Crystal record: TiVB6 (Cm)

TiVB6 was derived from VB3 (C2/m) by replacing 50% of the V by Mn in an ordered pattern, then replacing Mn by Ti.

How was it computed?
r2SCAN: meta-GGA DFT (our DFT code), gave the structure
HSE06: hybrid DFT (our DFT code), relaxed for itself
PBEsol: plane-wave DFT (our DFT code), relaxed for itself

Computing times, on virtual CPUs of a shared AMD EPYC server
Method | k-points | One run
r2SCAN (our DFT code) | 14×14×7 | 2.2 min on 1 CPU
r2SCAN (VASP) | 14×14×7 | not given
PBEsol (our DFT code) | 14×14×7 | 86 s on 1 CPU
TPSS (VASP) | 14×14×7 | not given
HSE06 (our DFT code) | 11×11×6 | 88 s on 4 CPUs
PBEsol+DMFT (w2dynamics) | 12×12×6 | not given
One run is the wall time to compute the 8-atom cell from scratch, at fixed geometry with those k-points, plus any analysis of its bands, orbitals and charges, which differs between methods. DMFT's k-points and times are for primitive cells, which can have fewer atoms, and one run covers its bands and all the iterations of its loop.

HSE06 tends to make a metal's bands too wide and its moments too large, so a GGA is often nearer to measurement. The density of states is a broadened average over interpolated bands, and can be 20% or more from the value at the Fermi level itself.

Where are the atoms?
The crystal is monoclinic (Cm). Its primitive cell in fractional coordinates:
a, b, c = 4.165, 4.165, 5.914 Å; α, β, γ = 108.84°, 108.84°, 42.1°
B 0.0581 0.0581 0.7219
B 0.943 0.943 0.2798
B 0.1905 0.1905 0.527
B 0.8118 0.8118 0.4795
B 0.4623 0.4623 0.1231
B 0.5359 0.5359 0.8754
Ti 0.1913 0.1913 0.1593
V 0.807 0.807 0.8341

What does the calculation predict?
Property | Method and value
Formation energy (eV/atom) | r2SCAN gives −0.548, HSE06 gives −0.577, PBEsol gives −0.570
Volume per atom (Å³) | r2SCAN gives 8.07, HSE06 gives 7.95, PBEsol gives 7.94
Bulk modulus (GPa) | HSE06 gives 266, PBEsol gives 258
Density of states at E_F (states/eV per atom) | r2SCAN gives 0.21, HSE06 gives 0.16, PBEsol gives 0.22
Shear modulus (GPa) | HSE06 gives 260, PBEsol gives 244
Debye temperature from elasticity (K) | HSE06 gives 1276, PBEsol gives 1237

It has no band gap in r2SCAN, and the states at the Fermi level are mainly V d, Ti d and B p. It has none in HSE06 either. The hybrid HISS in our DFT code has no result, as its electronic state failed the program's own checks. Dynamical mean-field theory (PBEsol+DMFT in w2dynamics; U = 3.7 eV and J = 0.57 eV on Ti d; U = 4.9 eV and J = 0.64 eV on V d) describes the paramagnet at 600 K. Such results depend on U and J. The paramagnet is a Fermi liquid. It has a mass enhancement of 1.1 and no large unscreened d moment.

What is known of its stability?
At 0 K, PBEsol finds no imaginary vibration at the zone centre.